Relaxed structures: Ti3VMoC5

In Ti3VMoC5, every Ti atom was replaced by Zr, Nb, Hf or Ta. Each began in the structure of Ti3VMoC5, and the atoms and the lattice relaxed within its symmetry.

Zr3VMoC5 (Cm), relaxed in HSE06:
{"group": "Cm", "cell": {"a": 10.027, "b": 4.527, "c": 7.094, "beta": 134.87}, "sites": [["C", "2a", 0.0956, 0.5, 0.905], ["C", "2a", 0.2021, 0, 0.3118], ["C", "2a", 0.2968, 0.5, 0.6828], ["C", "2a", 0.4105, 0, 0.1024], ["C", "2a", 0.4896, 0.5, 0.494], ["Mo", "2a", 0.2978, 0, 0.6941], ["V", "2a", 0.2098, 0.5, 0.3126], ["Zr", "2a", 0.1002, 0, 0.9046], ["Zr", "2a", 0.3977, 0.5, 0.0948], ["Zr", "2a", 0.4998, 0, 0.4979]]}

Nb3VMoC5 (Cm), relaxed in HSE06:
{"group": "Cm", "cell": {"a": 9.756, "b": 4.365, "c": 6.902, "beta": 134.73}, "sites": [["C", "2a", 0.1044, 0.5, 0.2979], ["C", "2a", 0.1987, 0, 0.0978], ["C", "2a", 0.2976, 0.5, 0.9061], ["C", "2a", 0.4087, 0, 0.7099], ["C", "2a", 0.4946, 0.5, 0.4913], ["Mo", "2a", 0.3051, 0, 0.9076], ["Nb", "2a", 0.0977, 0, 0.2986], ["Nb", "2a", 0.4074, 0.5, 0.7055], ["Nb", "2a", 0.4976, 0, 0.4926], ["V", "2a", 0.1881, 0.5, 0.0925]]}

Hf3VMoC5 (Cm), relaxed in HSE06:
{"group": "Cm", "cell": {"a": 9.967, "b": 4.494, "c": 7.057, "beta": 134.91}, "sites": [["C", "2a", 0.1114, 0, 0.3138], ["C", "2a", 0.1932, 0.5, 0.0966], ["C", "2a", 0.3056, 0, 0.8962], ["C", "2a", 0.3928, 0.5, 0.6917], ["C", "2a", 0.4961, 0, 0.5053], ["Hf", "2a", 0.0014, 0, 0.5016], ["Hf", "2a", 0.1961, 0, 0.0955], ["Hf", "2a", 0.3025, 0.5, 0.9045], ["Mo", "2a", 0.1045, 0.5, 0.3067], ["V", "2a", 0.3964, 0, 0.6882]]}

Ta3VMoC5 (Cm), relaxed in HSE06:
{"group": "Cm", "cell": {"a": 9.769, "b": 4.361, "c": 6.927, "beta": 134.75}, "sites": [["C", "2a", 0.1067, 0.5, 0.3044], ["C", "2a", 0.1991, 0, 0.0986], ["C", "2a", 0.2983, 0.5, 0.9046], ["C", "2a", 0.4057, 0, 0.7026], ["C", "2a", 0.495, 0.5, 0.4919], ["Mo", "2a", 0.3116, 0, 0.9078], ["Ta", "2a", 0.0955, 0, 0.2971], ["Ta", "2a", 0.4093, 0.5, 0.708], ["Ta", "2a", 0.4981, 0, 0.4938], ["V", "2a", 0.1809, 0.5, 0.0913]]}

Hf3VMoC5 (Cm), held on the lattice of Ti3VMoC5, relaxed in r2SCAN:
{"group": "Cm", "cell": {"a": 9.583, "b": 4.297, "c": 6.768, "beta": 134.88}, "sites": [["C", "2a", 0.1106, 0, 0.313], ["C", "2a", 0.1913, 0.5, 0.0932], ["C", "2a", 0.3057, 0, 0.8954], ["C", "2a", 0.3947, 0.5, 0.6941], ["C", "2a", 0.4968, 0, 0.5049], ["Hf", "2a", 0.0001, 0, 0.5003], ["Hf", "2a", 0.1968, 0, 0.0956], ["Hf", "2a", 0.3028, 0.5, 0.9038], ["Mo", "2a", 0.1013, 0.5, 0.3044], ["V", "2a", 0.3999, 0, 0.6952]]}

Hf3VMoC5 (Cm), held on the lattice of Ti3VMoC5, relaxed in PBEsol:
{"group": "Cm", "cell": {"a": 9.519, "b": 4.264, "c": 6.72, "beta": 134.91}, "sites": [["C", "2a", 0.003, 0.5, 0.5109], ["C", "2a", 0.1056, 0, 0.9049], ["C", "2a", 0.1936, 0.5, 0.2829], ["C", "2a", 0.3098, 0, 0.7118], ["C", "2a", 0.3889, 0.5, 0.0917], ["Hf", "2a", 0.0002, 0, 0.5005], ["Hf", "2a", 0.1971, 0, 0.2982], ["Hf", "2a", 0.303, 0.5, 0.7015], ["Mo", "2a", 0.3994, 0, 0.1027], ["V", "2a", 0.0993, 0.5, 0.895]]}

Hf3VMoC5 (Cm), held on the lattice of Ti3VMoC5, relaxed in HSE06:
{"group": "Cm", "cell": {"a": 9.512, "b": 4.27, "c": 6.718, "beta": 134.83}, "sites": [["C", "2a", 0.1121, 0, 0.315], ["C", "2a", 0.19, 0.5, 0.092], ["C", "2a", 0.3066, 0, 0.895], ["C", "2a", 0.3938, 0.5, 0.693], ["C", "2a", 0.4963, 0, 0.5056], ["Hf", "2a", 0.0001, 0, 0.5002], ["Hf", "2a", 0.1966, 0, 0.095], ["Hf", "2a", 0.3033, 0.5, 0.9048], ["Mo", "2a", 0.1011, 0.5, 0.3049], ["V", "2a", 0.4, 0, 0.6944]]}
